Relaxed structures: Zr5VRu4

Films of Zr5VRu4 were cut with (110) or (101) faces. Each has the bulk's composition, and bare surfaces. Indices refer to the conventional cell of the ordered crystal (P4/mmm). On the cubic axes of the simpler crystal in which V and Ru aren't told apart, (110) is of the type {110} and (101) is of the type {510}. The in-plane lattice was held at the bulk's, and all atoms relaxed.

The (110) surface of Zr5VRu4 (P4/mmm), 9.1 Å film, spin-polarized, relaxed in r2SCAN (doubtful):
40
Lattice="16.5433 0 0 0 4.5973 0 0 0 19.8389" pbc="T T F"
Zr 0 2.299 6.432
Zr 3.219 2.299 6.41
Zr 6.379 2.299 6.383
Zr 10.165 2.299 6.383
Zr 13.325 2.299 6.41
Ru 4.903 0 6.643
V 8.272 0 6.593
Ru 11.64 0 6.643
Ru 1.627 0 6.653
Ru 14.916 0 6.653
V 8.272 2.299 8.578
Ru 4.923 2.299 8.731
Ru 11.621 2.299 8.731
Zr 0 0 8.755
Zr 3.257 0 8.75
Zr 6.517 0 8.756
Zr 10.026 0 8.756
Zr 13.286 0 8.75
Ru 1.641 2.299 8.753
Ru 14.902 2.299 8.753
Ru 1.641 0 11.086
Ru 4.923 0 11.108
Ru 11.621 0 11.108
Ru 14.902 0 11.086
Zr 0 2.299 11.084
Zr 3.257 2.299 11.089
Zr 6.517 2.299 11.083
Zr 10.026 2.299 11.083
Zr 13.286 2.299 11.089
V 8.272 0 11.261
Ru 1.627 2.299 13.186
Ru 4.903 2.299 13.196
V 8.272 2.299 13.246
Ru 11.64 2.299 13.196
Ru 14.916 2.299 13.186
Zr 0 0 13.407
Zr 3.219 0 13.429
Zr 13.325 0 13.429
Zr 6.379 0 13.456
Zr 10.165 0 13.456

The (101) surface of Zr5VRu4 (P4/mmm), 12.7 Å film, spin-polarized, relaxed in r2SCAN:
40
Lattice="16.8596 0 0 0 3.2508 0 0 0 25.0254" pbc="T T F"
Zr 9.987 0 6.452
Ru 1.207 1.625 6.763
Zr 12.982 0 7.18
Ru 4.62 1.625 7.367
V 7.894 1.625 7.525
Zr 16.295 0 7.663
Zr 2.635 0 8.283
Ru 11.135 1.625 8.352
Zr 5.819 0 8.927
Ru 14.281 1.625 8.963
Zr 9.172 0 9.568
Ru 0.641 1.625 9.646
Zr 12.382 0 10.339
Ru 3.905 1.625 10.302
Zr 15.599 0 10.896
V 7.201 1.625 10.891
Zr 1.966 0 11.503
Ru 10.454 1.625 11.563
Zr 5.159 0 12.19
Ru 13.675 1.625 12.211
Zr 8.548 0 12.835
Ru 0.031 1.625 12.814
Zr 11.741 0 13.523
Ru 3.252 1.625 13.462
Zr 14.967 0 14.13
V 6.506 1.625 14.135
Zr 1.324 0 14.687
Ru 9.801 1.625 14.724
Ru 13.065 1.625 15.38
Zr 4.534 0 15.457
Zr 7.887 0 16.098
Ru 16.285 1.625 16.062
Zr 11.072 0 16.743
Ru 2.572 1.625 16.673
Zr 14.271 0 17.363
V 5.813 1.625 17.501
Ru 9.087 1.625 17.658
Zr 0.724 0 17.846
Ru 12.5 1.625 18.262
Zr 3.72 0 18.574

The (101) surface of Zr5VRu4 (P4/mmm), 12.7 Å film, spin-polarized, relaxed in PBEsol:
40
Lattice="16.664 0 0 0 3.2247 0 0 0 25.0254" pbc="T T F"
Zr 9.614 0 6.561
Ru 1.169 1.612 6.783
Zr 12.701 0 7.284
Ru 4.662 1.612 7.463
Zr 16.066 0 7.662
V 7.857 1.612 7.75
Zr 2.632 0 8.264
Ru 10.93 1.612 8.444
Ru 14.066 1.612 8.973
Zr 5.807 0 9.062
Ru 0.605 1.612 9.622
Zr 9.051 0 9.72
Ru 3.825 1.612 10.288
Zr 12.233 0 10.398
Zr 15.404 0 10.888
V 7.045 1.612 11.184
Zr 1.915 0 11.45
Ru 10.38 1.612 11.619
Zr 5.046 0 12.169
Ru 13.533 1.612 12.24
Ru 0.015 1.612 12.785
Zr 8.501 0 12.856
Ru 3.168 1.612 13.406
Zr 11.633 0 13.575
V 6.503 1.612 13.842
Zr 14.808 0 14.137
Zr 1.314 0 14.628
Ru 9.722 1.612 14.737
Zr 4.497 0 15.305
Ru 12.942 1.612 15.403
Zr 7.74 0 15.964
Ru 16.145 1.612 16.053
Ru 2.618 1.612 16.582
Zr 10.915 0 16.761
V 5.69 1.612 17.275
Zr 14.146 0 17.363
Ru 8.885 1.612 17.563
Zr 0.846 0 17.741
Ru 12.378 1.612 18.243
Zr 3.934 0 18.465
